Relaxed structures: WGeSi

In WGeSi, one Ge atom in 8 was replaced by Al or Sn. All runs used one cell of 24 atoms, in which the atoms and the lattice relaxed.

Al substituting for Ge in WGeSi (P4/mmm), 1 in 8, relaxed in PBEsol (GPAW):
{"group": "I4mm", "cell": {"a": 6.507, "c": 16.054}, "sites": [["Al", "2a", 0, 0, 0.6655], ["Ge", "2a", 0, 0, 0.1652], ["Ge", "2a", 0, 0, 0.3336], ["Ge", "2a", 0, 0, 0.8303], ["Ge", "4b", 0, 0.5, 0.1663], ["Ge", "4b", 0, 0.5, 0.3341], ["Si", "8c", 0.2465, 0.2465, 0.5808], ["Si", "8c", 0.249, 0.249, 0.9198], ["W", "2a", 0, 0, 0.4994], ["W", "2a", 0, 0, 0.9997], ["W", "4b", 0, 0.5, 0.4999], ["W", "8c", 0.2479, 0.2479, 0.2508]]}

Sn substituting for Ge in WGeSi (P4/mmm), 1 in 8, relaxed in PBEsol (GPAW):
{"group": "I4mm", "cell": {"a": 6.55, "c": 16.162}, "sites": [["Ge", "2a", 0, 0, 0.1668], ["Ge", "2a", 0, 0, 0.3346], ["Ge", "2a", 0, 0, 0.8347], ["Ge", "4b", 0, 0.5, 0.1671], ["Ge", "4b", 0, 0.5, 0.3345], ["Si", "8c", 0.2458, 0.2458, 0.078], ["Si", "8c", 0.2491, 0.2491, 0.4194], ["Sn", "2a", 0, 0, 0.6649], ["W", "2a", 0, 0, 0.4975], ["W", "2a", 0, 0, 0.999], ["W", "4b", 0, 0.5, 0.0002], ["W", "8c", 0.2458, 0.2458, 0.2524]]}
